Relaxed structures: RuAl

Biaxial strain was applied to RuAl in the (111) plane. Positive strain is tensile. The atoms and the rest of the lattice relaxed, so that the only stress is the imposed one.

RuAl (Pm-3m), -0.75% biaxial strain in the (111) plane, relaxed in AM05 (Quantum ESPRESSO):
{"group": "R-3m", "cell": {"a": 4.174, "c": 5.175}, "sites": [["Al", "3a", 0, 0, 0], ["Ru", "3b", 0, 0, 0.5]]}

RuAl (Pm-3m), +0.75% biaxial strain in the (111) plane, relaxed in PBEsol (VASP):
{"group": "R-3m", "cell": {"a": 4.24, "c": 5.13}, "sites": [["Al", "3a", 0, 0, 0], ["Ru", "3b", 0, 0, 0.5]]}

RuAl (Pm-3m), +0.75% biaxial strain in the (111) plane, relaxed in AM05 (Quantum ESPRESSO):
{"group": "R-3m", "cell": {"a": 4.237, "c": 5.128}, "sites": [["Al", "3a", 0, 0, 0], ["Ru", "3b", 0, 0, 0.5]]}

RuAl (Pm-3m), +1.5% biaxial strain in the (111) plane, relaxed in PBEsol (VASP):
{"group": "R-3m", "cell": {"a": 4.272, "c": 5.108}, "sites": [["Al", "3a", 0, 0, 0], ["Ru", "3b", 0, 0, 0.5]]}

RuAl (Pm-3m), +1.5% biaxial strain in the (111) plane, relaxed in AM05 (Quantum ESPRESSO):
{"group": "R-3m", "cell": {"a": 4.268, "c": 5.107}, "sites": [["Al", "3a", 0, 0, 0], ["Ru", "3b", 0, 0, 0.5]]}

RuAl (Pm-3m), +1.5% biaxial strain in the (111) plane, other dimensions held, relaxed in PBEsol (VASP):
{"group": "R-3m", "cell": {"a": 4.272, "c": 5.154}, "sites": [["Al", "3a", 0, 0, 0], ["Ru", "3b", 0, 0, 0.5]]}

RuAl (Pm-3m), +1.5% biaxial strain in the (111) plane, other dimensions held, relaxed in AM05 (Quantum ESPRESSO):
{"group": "R-3m", "cell": {"a": 4.268, "c": 5.15}, "sites": [["Al", "3a", 0, 0, 0], ["Ru", "3b", 0, 0, 0.5]]}
